Relaxed structures: NiCuAl2

Films of NiCuAl2 with (11-20) faces were cut to different thicknesses. Each has the bulk's composition, and bare surfaces. The in-plane lattice was held at the bulk's, and all atoms relaxed.

NiCuAl2 (R3m), relaxed in r2SCAN:
{"group": "R3m", "cell": {"a": 2.721, "c": 24.437}, "sites": [["Al", "3a", 0, 0, 0.5045], ["Al", "3a", 0, 0, 0.7419], ["Cu", "3a", 0, 0, 0.2533], ["Ni", "3a", 0, 0, 0.0003]]}

NiCuAl2 (R3m), relaxed in r2SCAN+rVV10:
{"group": "R3m", "cell": {"a": 2.713, "c": 24.393}, "sites": [["Al", "3a", 0, 0, 0.2581], ["Al", "3a", 0, 0, 0.4954], ["Cu", "3a", 0, 0, 0.7467], ["Ni", "3a", 0, 0, 0.9999]]}

The (11-20) surface of NiCuAl2 (R3m), 4.1 Å film, relaxed in r2SCAN:
12
Lattice="8.2957 0.0088 0 -0.8977 4.6273 0 0 0 15.7258" pbc="T T F"
Al 4.217 0.102 6.393
Al 1.676 1.007 6.394
Ni -0.42 2.214 6.699
Cu 5.623 3.608 6.656
Ni 0.072 0.007 7.863
Cu 5.982 1.218 7.863
Al 3.782 2.397 7.863
Al 1.261 3.377 7.863
Ni -0.42 2.214 9.027
Cu 5.623 3.608 9.07
Al 4.217 0.102 9.333
Al 1.676 1.007 9.332

The (11-20) surface of NiCuAl2 (R3m), 4.1 Å film, relaxed in PBEsol:
12
Lattice="8.2737 0.0027 0 -0.8987 4.6327 0 0 0 15.7258" pbc="T T F"
Al 4.22 0.093 6.378
Al 1.654 1.012 6.376
Ni -0.427 2.233 6.702
Cu 5.61 3.594 6.658
Ni 0.064 0.014 7.863
Cu 5.976 1.201 7.863
Al 3.778 2.385 7.863
Al 1.257 3.394 7.863
Ni -0.427 2.233 9.024
Cu 5.61 3.594 9.068
Al 4.22 0.093 9.347
Al 1.654 1.012 9.35

The (11-20) surface of NiCuAl2 (R3m), 4.1 Å film, relaxed in r2SCAN+rVV10:
12
Lattice="8.2803 0.0105 0 -0.8951 4.6138 0 0 0 15.7258" pbc="T T F"
Al 4.214 0.103 6.391
Al 1.669 1.003 6.389
Ni -0.423 2.213 6.7
Cu 5.617 3.595 6.657
Ni 0.069 0.009 7.863
Cu 5.975 1.213 7.863
Al 3.777 2.389 7.863
Al 1.261 3.369 7.863
Ni -0.423 2.213 9.026
Cu 5.617 3.595 9.069
Al 4.214 0.103 9.335
Al 1.669 1.003 9.337

The (11-20) surface of NiCuAl2 (R3m), 5.5 Å film, relaxed in r2SCAN:
16
Lattice="8.2957 0.0088 0 -0.8977 4.6273 0 0 0 17.0886" pbc="T T F"
Al 4.249 0.084 6.41
Al 1.625 1.02 6.37
Cu 5.63 3.574 6.75
Ni -0.413 2.235 6.797
Cu 5.995 1.209 7.833
Al 3.769 2.355 7.78
Al 1.283 3.426 7.8
Ni 0.056 0.006 7.868
Ni -0.393 2.32 9.22
Al 4.217 0.041 9.309
Al 1.732 1.112 9.288
Cu 5.546 3.522 9.256
Cu 6.079 1.261 10.339
Ni -0.862 4.549 10.292
Al 3.801 2.398 10.678
Al 1.176 3.333 10.718

The (11-20) surface of NiCuAl2 (R3m), 5.5 Å film, relaxed in PBEsol:
16
Lattice="8.2737 0.0027 0 -0.8987 4.6327 0 0 0 17.0886" pbc="T T F"
Al 1.595 1.031 6.343
Al 4.259 0.068 6.389
Ni -0.427 2.262 6.807
Cu 5.621 3.557 6.753
Cu 5.986 1.185 7.838
Al 3.764 2.339 7.771
Al 1.277 3.445 7.798
Ni 0.05 0.019 7.866
Ni -0.399 2.335 9.223
Al 4.214 0.023 9.318
Al 1.727 1.129 9.291
Cu 5.536 3.501 9.25
Cu 6.07 1.241 10.336
Ni -0.877 4.578 10.281
Al 3.81 2.385 10.7
Al 1.145 3.347 10.746

The (11-20) surface of NiCuAl2 (R3m), 5.5 Å film, relaxed in r2SCAN+rVV10:
16
Lattice="8.2803 0.0105 0 -0.8951 4.6138 0 0 0 17.0886" pbc="T T F"
Al 4.248 0.083 6.405
Al 1.616 1.017 6.365
Ni -0.418 2.234 6.799
Cu 5.625 3.562 6.75
Cu 5.987 1.203 7.839
Al 3.764 2.347 7.78
Al 1.282 3.417 7.801
Ni 0.053 0.008 7.871
Ni -0.395 2.315 9.217
Cu 5.539 3.51 9.25
Al 4.211 0.04 9.309
Al 1.73 1.111 9.287
Cu 6.072 1.256 10.339
Ni -0.866 4.541 10.29
Al 3.8 2.39 10.684
Al 1.169 3.324 10.724

The (11-20) surface of NiCuAl2 (R3m), 6.8 Å film, relaxed in r2SCAN:
20
Lattice="8.2957 0.0088 0 -0.8977 4.6273 0 0 0 18.4515" pbc="T T F"
Al 4.307 0.038 6.423
Al 1.573 1.07 6.416
Ni 7.841 2.278 6.823
Cu 5.645 3.558 6.763
Al 3.774 2.311 7.747
Al 1.272 3.459 7.771
Cu 6.029 1.175 7.922
Ni 0.044 0.014 7.952
Al 1.702 1.183 9.226
Ni -0.42 2.355 9.226
Cu 5.592 3.465 9.226
Al 3.336 4.607 9.226
Ni 0.044 0.014 10.5
Cu 6.029 1.175 10.529
Al 3.774 2.311 10.704
Al 1.272 3.459 10.68
Ni 7.841 2.278 11.628
Cu 5.645 3.558 11.688
Al 4.307 0.038 12.029
Al 1.573 1.07 12.036

The (11-20) surface of NiCuAl2 (R3m), 6.8 Å film, relaxed in PBEsol:
20
Lattice="8.2737 0.0027 0 -0.8987 4.6327 0 0 0 18.4515" pbc="T T F"
Al 4.32 0.026 6.399
Al 1.535 1.076 6.384
Ni 7.805 2.287 6.832
Cu 5.636 3.552 6.77
Al 3.768 2.296 7.729
Al 1.267 3.476 7.757
Cu 6.019 1.163 7.932
Ni 0.039 0.019 7.959
Al 1.697 1.195 9.226
Ni -0.418 2.368 9.226
Cu 5.574 3.45 9.226
Al 3.332 4.599 9.226
Ni 0.039 0.019 10.492
Cu 6.019 1.163 10.519
Al 3.768 2.296 10.722
Al 1.267 3.476 10.694
Ni 7.805 2.287 11.62
Cu 5.636 3.552 11.682
Al 4.32 0.026 12.052
Al 1.535 1.076 12.067

The (11-20) surface of NiCuAl2 (R3m), 6.8 Å film, relaxed in r2SCAN+rVV10:
20
Lattice="8.2803 0.0105 0 -0.8951 4.6138 0 0 0 18.4515" pbc="T T F"
Al 4.305 0.041 6.416
Al 1.565 1.064 6.408
Ni 7.822 2.275 6.828
Cu 5.638 3.549 6.767
Al 3.768 2.305 7.748
Al 1.272 3.449 7.772
Cu 6.019 1.172 7.929
Ni 0.042 0.015 7.956
Al 1.702 1.179 9.226
Ni -0.42 2.347 9.226
Cu 5.583 3.456 9.226
Al 3.33 4.594 9.226
Ni 0.042 0.015 10.495
Cu 6.019 1.172 10.522
Al 3.768 2.305 10.703
Al 1.272 3.449 10.679
Ni 7.822 2.275 11.623
Cu 5.638 3.549 11.684
Al 4.305 0.041 12.036
Al 1.565 1.064 12.043

The (11-20) surface of NiCuAl2 (R3m), 8.2 Å film, relaxed in r2SCAN:
24
Lattice="8.2957 0.0088 0 -0.8977 4.6273 0 0 0 19.8144" pbc="T T F"
Al 4.301 0.041 6.404
Al 1.542 1.053 6.403
Cu 5.653 3.597 6.784
Ni 7.828 2.266 6.867
Al 3.781 2.322 7.684
Al 1.265 3.45 7.768
Cu 6.011 1.194 7.959
Ni -0.848 4.624 7.985
Al 1.703 1.18 9.217
Al 3.354 4.604 9.225
Ni -0.412 2.328 9.291
Cu 5.613 3.467 9.278
Ni 0.037 0.014 10.524
Cu 6.061 1.153 10.537
Al 3.803 2.291 10.589
Al 1.254 3.493 10.598
Ni -0.399 2.311 11.83
Cu 5.562 3.508 11.855
Al 1.714 1.137 12.046
Al 4.23 0.008 12.131
Ni 7.379 4.579 12.948
Cu 6.102 1.284 13.03
Al 3.852 2.355 13.41
Al 1.093 3.367 13.412

The (11-20) surface of NiCuAl2 (R3m), 8.2 Å film, relaxed in PBEsol:
24
Lattice="8.2737 0.0027 0 -0.8987 4.6327 0 0 0 19.8144" pbc="T T F"
Al 4.312 0.033 6.379
Al 1.504 1.058 6.374
Cu 5.643 3.59 6.79
Ni 7.791 2.277 6.882
Al 3.776 2.31 7.667
Al 1.261 3.467 7.757
Ni 0.045 0.002 7.99
Cu 6 1.179 7.97
Al 1.696 1.19 9.211
Al 3.351 4.595 9.222
Ni -0.415 2.338 9.296
Cu 5.598 3.457 9.278
Ni 0.034 0.021 10.518
Cu 6.048 1.141 10.536
Al 3.801 2.279 10.592
Al 1.247 3.506 10.603
Ni -0.405 2.318 11.825
Cu 5.551 3.495 11.845
Al 1.71 1.15 12.058
Al 3.326 4.627 12.147
Ni 7.342 4.593 12.933
Cu 6.092 1.274 13.025
Al 3.862 2.349 13.435
Al 1.055 3.374 13.441

The (11-20) surface of NiCuAl2 (R3m), 8.2 Å film, relaxed in r2SCAN+rVV10:
24
Lattice="8.2803 0.0105 0 -0.8951 4.6138 0 0 0 19.8144" pbc="T T F"
Al 4.298 0.044 6.401
Al 1.533 1.049 6.399
Cu 5.647 3.587 6.791
Ni 7.807 2.264 6.874
Al 3.776 2.315 7.688
Al 1.264 3.441 7.771
Cu 6.003 1.189 7.969
Ni -0.848 4.613 7.992
Al 1.702 1.177 9.217
Al 3.35 4.59 9.225
Ni -0.412 2.321 9.293
Cu 5.605 3.457 9.279
Ni 0.035 0.014 10.522
Cu 6.052 1.15 10.535
Al 3.797 2.284 10.589
Al 1.254 3.484 10.597
Ni -0.401 2.306 11.823
Cu 5.555 3.496 11.845
Al 1.711 1.134 12.044
Al 4.224 0.008 12.126
Ni 7.36 4.571 12.94
Cu 6.094 1.28 13.023
Al 3.851 2.35 13.413
Al 1.086 3.356 13.415
